Computed properties of Sc2S2Se (R-3m)

Sc2S2Se was modelled from Sb2S2Se (R-3m) by replacing Sb by Sc.

How was it computed?
We optimised the atoms and lattice with plane-wave HSE06+D3 in VASP, keeping the symmetry. For comparison we relaxed it with r2SCAN+D3(BJ) (our DFT code) and r2SCAN+rVV10+SOC (our DFT code).

Computing times, on virtual CPUs of a shared AMD EPYC server
Method | k-points | One run
HSE06+D3 (VASP) | 4×4×4 | not given
r2SCAN+D3(BJ) (our DFT code) | 8×8×8 | 29 s on 1 CPU
r2SCAN+rVV10+SOC (our DFT code) | 8×8×8 | 56 s on 1 CPU
ωB97X (VASP) | 4×4×4 | not given
One run is the wall time to compute the 5-atom cell from scratch, at fixed geometry with those k-points, plus any analysis of its bands, orbitals and charges, which differs between methods. Semilocal runs correct the energies, forces and stresses of HSE06+D3 (VASP) for a coarse k-mesh, and a single run's time leaves them out.

The formation energy's elemental references include the S8 molecule. HSE06+D3 (VASP): In tests on layered crystals, this functional mostly had a layer's own lattice within 1%, but put the layers 2 to 3% too far apart. The HSE06+D3 k-mesh is coarse, which can put its gap about 0.1 eV off.

What does the calculation predict?
Property | HSE06+D3 | r2SCAN+D3(BJ) | r2SCAN+rVV10+SOC
Band gap (eV) | 2.75 | 2.10 | 2.02
Formation energy (eV/atom) | n/a | −2.127 | −2.117
Volume per atom (Å³) | 22.80 | 22.24 | 22.41
Harmonic-mean electron mass (m_e) | n/a | 0.827 | 0.829
Harmonic-mean hole mass (m_e) | n/a | 0.94 | 0.53

In HSE06+D3 the gap is indirect; the valence edge is mainly Se p and S p; the conduction edge is mainly Sc d. ωB97X typically makes a semiconductor's gap 4.2 eV too wide. The hybrid ωB97X in the program VASP disagrees on the band gap, giving 7.53 eV.

What is known of its stability?
At 0 K, HSE06+D3 finds no imaginary vibration at the zone centre.

Where are the atoms?
data_Sc2S2Se
_symmetry_space_group_name_H-M 'R-3m'
_symmetry_Int_Tables_number 166
_cell_length_a 3.78
_cell_length_b 3.78
_cell_length_c 27.649
_cell_angle_alpha 90
_cell_angle_beta 90
_cell_angle_gamma 120
loop_
_atom_site_label
_atom_site_fract_x
_atom_site_fract_y
_atom_site_fract_z
S1 0 0 0.2256
Se1 0 0 0
Sc1 0 0 0.3989

Sc has 3 S at 2.47 and 3 Se at 2.84 Å.